Orthorhombic Cs2Li3VO4 from first principles

The starting structure is that of Cs2Li3GaO4 (Ibam), with Ga replaced by V.

Method
VASP relaxed the atoms and the lattice in PBE+U, with PBE PAW potentials (Li_sv, O, V_pv, Cs_sv), a 520 eV cutoff, Gaussian smearing of 0.05 eV, U = 3.25 eV on V d and 5×5×5 k-points along the computed cell's own vectors. r2SCAN was run once at that geometry, with no U, from the same starting spins. The spins are collinear and spin–orbit coupling is left out, so no moment has an orbital part. An atom's moment is the part within a sphere round it, so the atoms' moments needn't add up to the cell's. In a test, such moments on V to Ni lay typically 0.2 to 0.4 μB from measured ordered moments. In a test, a search of spin orders like the one below ended with antiparallel spins for three in four known antiferromagnets, and with parallel ones for seven in eight ferromagnets.

Computing times, on virtual CPUs of a shared Intel Xeon server
Method | k-points | Work | Runs | Total CPU time
PBE+U (VASP) | 5×5×5 | 1 cell of 20 atoms, relaxed | 4 | 2 h
r2SCAN (VASP) | 5×5×5 | 1 cell of 20 atoms, fixed geometry | 1 | 1.7 h
A total includes any relaxation, mostly from another method's geometry, and further runs for band edges, spin states, other properties or references, whose cells and meshes can differ.

The PBE+U formation energy is against the pure elements, each relaxed by the same method but with no U on V. It includes the fitted corrections of Wang et al. (2021) that the Materials Project uses: −0.687 eV for each O and −1.700 eV for each V. In a test on known compounds, such values lay typically 0.05 eV per atom from measured enthalpies, and over 0.18 in one case of ten. It doesn't show whether the crystal is stable against other compounds.

Structure
The crystal is orthorhombic, Ibam (No. 72), with a = 5.151 Å, b = 10.237 Å, c = 12.029 Å. These and the sites are of the conventional cell, and the computed one has 20 atoms.

Element | Site | Position | Spin moment in PBE+U (μB) | Spin moment in r2SCAN (μB)
Li | 8g | 0, 0.2600, 1/4 | 0.00 | 0.00
Li | 4b | 0, 1/2, 1/4 | 0.00 | 0.00
O | 16k | 0.2386, 0.1201, 0.1780 | 0.00 | 0.02
V | 4a | 0, 0, 1/4 | 1.82 | 1.74
Cs | 8j | 0.2350, 0.3712, 0 | 0.00 | 0.00

Results
Property | Method and value
Net spin moment of the 20-atom cell | PBE+U gives 4.00 μB, r2SCAN gives 4.00 μB
Formation energy | PBE+U gives −2.012 eV/atom
Volume | PBE+U gives 15.86 Å³ per atom

In PBE+U the state given has parallel spins, and a gap at the computed k-points. Its spins started with sizes of 3 μB on V. The crystal was first relaxed from a start with parallel spins, and one other pattern of signs was then tried at that geometry. The first state is the one given. The other had antiparallel spins that cancel, and lay within 1 meV per atom of V of it, above or below. So small a difference leaves the true order open. The relaxation kept the symmetry of the atoms and their starting spins. Any distortions of under 0.02 Å were then averaged out.